Relaxed structures: Np

In pure Np, every Np atom was replaced by Nb, Hf or Ta. Each began in the structure of Np, and the atoms and the lattice relaxed within its symmetry.

Np (Im-3m), unstable to distortion according to a learned potential, relaxed in PBEsol (VASP):
{"group": "Im-3m", "cell": {"a": 3.232}, "sites": [["Np", "2a", 0, 0, 0]]}

Np (Im-3m), unstable to distortion according to a learned potential, relaxed in BEEF-vdW (VASP):
{"group": "Im-3m", "cell": {"a": 3.298}, "sites": [["Np", "2a", 0, 0, 0]]}

Np (Im-3m), unstable to distortion according to a learned potential, relaxed in LDA+SOC (our DFT code):
{"group": "Im-3m", "cell": {"a": 3.232}, "sites": [["Np", "2a", 0, 0, 0]]}

Np (Im-3m), unstable to distortion according to a learned potential, relaxed in HSE06 (our DFT code):
{"group": "Im-3m", "cell": {"a": 3.207}, "sites": [["Np", "2a", 0, 0, 0]]}

Nb (Im-3m), relaxed in LDA+SOC (our DFT code):
{"group": "Im-3m", "cell": {"a": 3.251}, "sites": [["Nb", "2a", 0, 0, 0]]}

Hf (Im-3m), unstable to distortion according to a learned potential, relaxed in BEEF-vdW (VASP):
{"group": "Im-3m", "cell": {"a": 3.546}, "sites": [["Hf", "2a", 0, 0, 0]]}

Hf (Im-3m), unstable to distortion according to a learned potential, relaxed in LDA+SOC (our DFT code):
{"group": "Im-3m", "cell": {"a": 3.44}, "sites": [["Hf", "2a", 0, 0, 0]]}

Hf (Im-3m), unstable to distortion according to a learned potential, relaxed in HSE06 (our DFT code):
{"group": "Im-3m", "cell": {"a": 3.569}, "sites": [["Hf", "2a", 0, 0, 0]]}

Ta (Im-3m), relaxed in LDA+SOC (our DFT code):
{"group": "Im-3m", "cell": {"a": 3.252}, "sites": [["Ta", "2a", 0, 0, 0]]}
